Relaxed structures: Li2MnTeO6

Films of Li2MnTeO6 with (100) faces were cut to different thicknesses. Each has the bulk's composition, and bare surfaces. Indices refer to the conventional cell of the ordered crystal (C2). The in-plane lattice was held at the bulk's, and all atoms relaxed.

The (100) surface of Li2MnTeO6 (C2), 4.7 Å film, spin-polarized, relaxed in HSE06:
20
Lattice="5.2775 0 0 0 8.5407 0 0 0 17.4831" pbc="T T F"
O 2.277 4.908 6.832
O 2.101 1.371 7.087
Li 0.697 8.491 7.1
O 4.365 7.403 7.156
Li 1.399 3.229 7.372
Mn 3.219 0.388 7.824
O 4.78 1.499 7.817
Te 3.323 5.996 7.793
O 4.815 4.765 7.874
O 2.039 7.439 8.062
O 0.941 3.168 9.421
O 3.443 0.494 9.609
Te 4.935 1.726 9.691
Mn 5.039 4.659 9.659
O 3.477 5.769 9.666
Li 1.581 7.499 10.111
O 3.893 3.133 10.327
Li 2.283 4.221 10.383
O 0.879 5.641 10.396
O 0.703 0.638 10.651

The (100) surface of Li2MnTeO6 (C2), 4.7 Å film, spin-polarized, relaxed in PBEsol:
20
Lattice="5.2697 0 0 0 8.5808 0 0 0 17.4831" pbc="T T F"
O 2.165 4.98 6.82
O 2.09 1.383 7.111
Li 0.68 8.542 7.099
O 4.334 7.457 7.211
Li 1.38 3.249 7.354
Mn 3.207 0.373 7.834
O 4.761 1.506 7.762
Te 3.266 6.01 7.821
O 4.724 4.705 7.861
O 1.993 7.499 8.1
O 0.983 3.209 9.383
O 3.521 0.415 9.622
Mn 5.038 4.663 9.649
Te 4.98 1.719 9.662
O 3.484 5.796 9.721
Li 1.596 7.539 10.129
O 3.911 3.166 10.272
Li 2.296 4.252 10.385
O 0.886 5.673 10.372
O 0.811 0.689 10.663

The (100) surface of Li2MnTeO6 (C2), 4.7 Å film, spin-polarized, relaxed in r2SCAN:
20
Lattice="5.2505 0 0 0 8.5659 0 0 0 17.4831" pbc="T T F"
O 2.213 4.941 6.817
O 2.08 1.387 7.097
Li 0.685 8.529 7.085
O 4.338 7.428 7.18
Li 1.343 3.242 7.355
Mn 3.199 0.379 7.825
O 4.756 1.506 7.797
Te 3.279 6.003 7.799
O 4.759 4.74 7.863
O 2 7.467 8.073
O 0.965 3.184 9.41
O 3.457 0.457 9.621
Te 4.936 1.72 9.684
Mn 5.016 4.662 9.659
O 3.459 5.789 9.686
Li 1.621 7.525 10.129
O 3.877 3.145 10.303
Li 2.28 4.246 10.398
O 0.885 5.67 10.386
O 0.752 0.658 10.666

The (100) surface of Li2MnTeO6 (C2), 7.1 Å film, spin-polarized, relaxed in HSE06:
30
Lattice="5.2775 0 0 0 8.5407 0 0 0 19.8577" pbc="T T F"
O 2.49 5.21 6.45
O 2.28 0.721 6.494
O 4.319 7.422 6.615
Li 0.828 8.154 7.078
Mn 3.443 0.32 7.569
Te 3.561 6.016 7.643
Li 1.278 4.261 7.666
O 5.23 5.654 8.45
O 2.672 7.457 8.499
O 5.2 0.422 8.607
O 2.987 1.572 8.925
O 0.123 3.141 8.96
O 3.02 4.729 8.981
Li 1.987 0.025 9.929
Te 4.625 1.625 9.929
Li 1.987 3.052 9.929
Mn 4.625 4.526 9.929
O 0.986 1.572 10.933
O 3.851 3.141 10.897
O 0.954 4.729 10.876
O 4.051 0.422 11.25
O 4.021 5.654 11.408
O 1.301 7.457 11.358
Li 2.695 4.261 12.192
Te 0.412 6.016 12.215
Mn 0.531 0.32 12.289
Li 3.145 8.154 12.779
O 4.932 7.422 13.243
O 1.694 0.721 13.364
O 1.484 5.21 13.408

The (100) surface of Li2MnTeO6 (C2), 7.1 Å film, spin-polarized, relaxed in PBEsol:
30
Lattice="5.2697 0 0 0 8.5808 0 0 0 19.8577" pbc="T T F"
O 2.45 5.244 6.429
O 2.293 0.745 6.474
O 4.317 7.468 6.595
Li 0.849 8.182 7.077
Mn 3.438 0.319 7.574
Te 3.556 6.04 7.63
Li 1.273 4.269 7.673
O 5.246 5.683 8.479
O 2.653 7.503 8.498
O 5.19 0.401 8.598
O 2.96 1.583 8.901
O 0.138 3.161 8.952
O 3.007 4.73 8.981
Li 1.984 0.025 9.929
Te 4.619 1.632 9.929
Li 1.984 3.082 9.929
Mn 4.619 4.551 9.929
O 3.829 3.161 10.906
O 0.961 4.73 10.877
O 1.007 1.583 10.957
O 4.047 0.401 11.259
O 3.991 5.683 11.378
O 1.315 7.503 11.36
Li 2.694 4.269 12.184
Te 0.411 6.04 12.227
Mn 0.529 0.319 12.284
Li 3.118 8.182 12.78
O 4.921 7.468 13.263
O 1.675 0.745 13.384
O 1.518 5.244 13.428

The (100) surface of Li2MnTeO6 (C2), 7.1 Å film, spin-polarized, relaxed in r2SCAN:
30
Lattice="5.2505 0 0 0 8.5659 0 0 0 19.8577" pbc="T T F"
O 2.449 5.245 6.431
O 2.261 0.73 6.48
O 4.309 7.446 6.602
Li 0.852 8.141 7.098
Mn 3.434 0.326 7.562
Te 3.54 6.035 7.632
Li 1.275 4.241 7.652
O 5.219 5.686 8.466
O 2.642 7.487 8.49
O 5.189 0.413 8.614
O 2.961 1.588 8.907
O 0.133 3.152 8.953
O 2.99 4.733 8.969
Li 1.977 0.033 9.929
Te 4.602 1.632 9.929
Li 1.977 3.083 9.929
Mn 4.602 4.545 9.929
O 3.82 3.152 10.905
O 0.963 4.733 10.889
O 0.992 1.588 10.95
O 4.014 0.413 11.244
O 3.984 5.686 11.391
O 1.311 7.487 11.368
Li 2.679 4.241 12.205
Te 0.413 6.035 12.226
Mn 0.519 0.326 12.296
Li 3.101 8.141 12.759
O 4.894 7.446 13.255
O 1.692 0.73 13.378
O 1.504 5.245 13.427

The (100) surface of Li2MnTeO6 (C2), 9.5 Å film, spin-polarized, relaxed in HSE06:
40
Lattice="5.2775 0 0 0 8.5407 0 0 0 22.2322" pbc="T T F"
O 2.525 5.204 6.421
O 2.269 0.761 6.527
O 4.301 7.466 6.619
Li 0.775 8.237 6.95
Mn 3.417 0.333 7.612
Te 3.573 6.025 7.624
Li 1.382 4.181 7.735
O 5.246 5.663 8.427
O 2.673 7.449 8.507
O 5.191 0.436 8.648
O 2.949 1.572 8.964
O 0.118 3.144 8.987
O 3.021 4.747 8.954
Li 1.549 8.432 9.714
Te 4.58 1.667 9.947
Mn 4.621 4.575 9.915
Li 1.928 3.128 10.25
O 3.829 3.183 10.902
O 0.903 1.555 11.005
O 0.921 4.679 10.956
O 4.064 5.825 11.227
O 4.046 0.408 11.277
O 1.137 7.454 11.33
Li 3.038 7.398 11.982
Mn 0.346 0.304 12.317
Te 0.387 5.938 12.285
Li 3.417 4.162 12.518
O 4.849 7.414 13.246
O 1.946 0.476 13.278
O 2.018 5.842 13.268
O 5.053 4.706 13.584
O 2.293 3.179 13.725
O 4.998 1.392 13.805
Li 3.584 8.452 14.497
Te 1.393 1.754 14.608
Mn 1.55 4.603 14.62
Li 4.191 3.967 15.282
O 0.665 3.196 15.614
O 2.697 5.032 15.705
O 2.441 0.934 15.811

The (100) surface of Li2MnTeO6 (C2), 9.5 Å film, spin-polarized, relaxed in PBEsol:
40
Lattice="5.2697 0 0 0 8.5808 0 0 0 22.2322" pbc="T T F"
O 2.466 5.252 6.405
O 2.266 0.777 6.519
O 4.282 7.513 6.594
Li 0.773 8.275 6.952
Mn 3.404 0.329 7.621
Te 3.561 6.048 7.613
Li 1.358 4.203 7.728
O 5.261 5.685 8.44
O 2.678 7.491 8.538
O 5.175 0.413 8.638
O 2.918 1.585 8.946
O 3.013 4.735 8.948
O 0.138 3.16 8.976
Li 1.568 8.496 9.731
Te 4.572 1.673 9.949
Mn 4.618 4.593 9.906
Li 1.929 3.144 10.218
O 3.815 3.206 10.905
O 0.935 4.695 10.933
O 0.925 1.551 11.02
O 4.035 5.842 11.212
O 4.024 0.405 11.299
O 1.145 7.496 11.327
Li 3.031 7.434 12.014
Mn 0.341 0.303 12.326
Te 0.387 5.963 12.283
Li 3.392 4.206 12.501
O 1.946 0.445 13.284
O 2.041 5.875 13.286
O 4.821 7.45 13.256
O 5.055 4.703 13.594
O 2.281 3.201 13.694
O 4.968 1.394 13.792
Li 3.601 8.493 14.504
Te 1.398 1.758 14.62
Mn 1.555 4.619 14.611
Li 4.187 3.985 15.28
O 0.677 3.223 15.638
O 2.693 5.068 15.713
O 2.494 0.961 15.827

The (100) surface of Li2MnTeO6 (C2), 9.5 Å film, spin-polarized, relaxed in r2SCAN:
40
Lattice="5.2505 0 0 0 8.5659 0 0 0 22.2322" pbc="T T F"
O 2.473 5.242 6.393
O 2.244 0.772 6.523
O 4.287 7.492 6.606
Li 0.813 8.19 7.024
Mn 3.408 0.337 7.605
Te 3.543 6.042 7.605
Li 1.362 4.162 7.691
O 5.232 5.685 8.421
O 2.629 7.477 8.49
O 5.173 0.422 8.663
O 2.993 4.74 8.932
O 2.918 1.579 8.961
O 0.133 3.148 8.975
Li 1.605 8.514 9.751
Mn 4.602 4.591 9.901
Te 4.559 1.673 9.954
Li 1.925 3.15 10.198
O 3.804 3.2 10.904
O 0.938 4.696 10.943
O 0.916 1.568 11.025
O 4.026 5.851 11.207
O 4.003 0.413 11.289
O 1.137 7.483 11.328
Li 3.016 7.433 12.034
Mn 0.339 0.308 12.331
Te 0.383 5.956 12.278
Li 3.336 4.231 12.481
O 1.948 0.457 13.3
O 2.024 5.862 13.271
O 4.808 7.431 13.257
O 5.019 4.705 13.569
O 2.313 3.194 13.743
O 4.96 1.402 13.812
Li 3.58 8.445 14.541
Te 1.398 1.759 14.627
Mn 1.533 4.62 14.627
Li 4.129 3.908 15.208
O 0.654 3.209 15.626
O 2.697 5.055 15.709
O 2.468 0.959 15.839
